Relaxed structures: Ti3NbC2

The amount of Ta in Ti3NbC2 was varied, by putting it in place of one Ti atom (site 2 of 3) in cells of 24 and 12 atoms. In each cell the atoms and the lattice relaxed.

Ta substituting for Ti (site 2 of 3) in Ti3NbC2 (Imm2), 8.33% Ta, relaxed in r2SCAN (VASP):
24
Lattice="-6.1029 0 -0.0032 0 -6.1337 0 0.0046 0 8.659" pbc="T T T"
Ti -4.645 -3.067 1.024
Ti -1.457 -3.067 1.021
C -6.101 -4.583 1.085
C -6.101 -1.551 1.085
Nb -4.589 0 1.099
Nb -1.509 0 1.088
Ti -0.004 -4.647 3.207
Ti -0.004 -1.486 3.207
C -4.583 0 3.25
Ti -3.045 -4.663 3.293
Ti -3.045 -1.471 3.293
C -1.516 0 3.255
C -3.035 -4.619 5.424
Nb -4.575 -3.067 5.428
Nb -1.548 -3.067 5.423
C -3.035 -1.515 5.424
Ta -4.554 0 5.393
Ti -1.558 0 5.37
Ti -6.095 -4.546 7.606
Ti -3.046 -4.547 7.553
C -4.56 -3.067 7.594
C -1.535 -3.067 7.585
Ti -6.095 -1.588 7.606
Ti -3.046 -1.587 7.553

Ta substituting for Ti (site 2 of 3) in Ti3NbC2 (Imm2), 8.33% Ta, relaxed in PBEsol (VASP):
24
Lattice="-6.0546 0 -0.0034 0 -6.0854 0 0.0048 0 8.5782" pbc="T T T"
Ti -4.606 -3.043 1.018
Ti -1.448 -3.043 1.017
C -6.053 -4.546 1.072
C -6.053 -1.539 1.072
Nb -4.551 0 1.082
Nb -1.499 0 1.076
Ti -0.004 -4.609 3.178
Ti -0.004 -1.476 3.178
C -4.546 0 3.216
C -1.504 0 3.226
Ti -3.021 -4.627 3.26
Ti -3.021 -1.458 3.26
Ti -1.548 0 5.325
C -3.01 -4.58 5.372
Nb -4.535 -3.043 5.374
Nb -1.53 -3.043 5.369
C -3.01 -1.505 5.372
Ta -4.526 0 5.35
Ti -6.048 -4.509 7.535
Ti -3.021 -4.512 7.485
C -4.526 -3.043 7.522
C -1.519 -3.043 7.514
Ti -6.048 -1.576 7.535
Ti -3.021 -1.574 7.485

Ta substituting for Ti (site 2 of 3) in Ti3NbC2 (Imm2), 16.7% Ta, relaxed in r2SCAN (VASP):
12
Lattice="-6.1352 0 -0.0069 -3.0725 3.0877 -4.2828 3.0626 -3.0877 -4.2759" pbc="T T T"
Nb -4.645 0 -7.495
Nb -1.533 0 -7.495
Ti -0.011 -1.483 -5.362
C -4.615 0 -5.353
Ti -6.146 1.483 -5.369
Ti -3.066 -1.484 -5.339
C -1.532 0 -5.333
Ti -3.066 1.484 -5.339
C -3.057 -1.528 -3.206
Ta -4.568 0 -3.218
Ti -1.585 0 -3.237
C -3.057 1.528 -3.206

Ta substituting for Ti (site 2 of 3) in Ti3NbC2 (Imm2), 16.7% Ta, relaxed in PBEsol (VASP):
12
Lattice="-6.0723 0 -0.0076 -3.0416 3.0547 -4.2682 3.0307 -3.0547 -4.2606" pbc="T T T"
Nb -4.585 0 -7.467
Nb -1.52 0 -7.464
Ti -6.082 1.474 -5.357
Ti -3.037 -1.472 -5.313
Ti -0.01 -1.474 -5.349
C -4.566 0 -5.337
C -1.518 0 -5.315
Ti -3.037 1.472 -5.313
C -3.026 -1.514 -3.197
Ta -4.536 0 -3.208
Ti -1.566 0 -3.23
C -3.026 1.514 -3.197
